Relaxed structures: BN

Biaxial strain was applied to BN in the (0001) plane. Positive strain is tensile. The atoms and the rest of the lattice relaxed, so that the only stress is the imposed one.

BN (P63/mmc), -3% biaxial strain in the (0001) plane, other dimensions held, relaxed in rev-vdW-DF2 (Quantum ESPRESSO):
{"group": "P6_3/mmc", "cell": {"a": 2.436, "c": 6.585}, "sites": [["B", "2b", 0, 0, 0.25], ["N", "2d", "1/3", "2/3", 0.75]]}
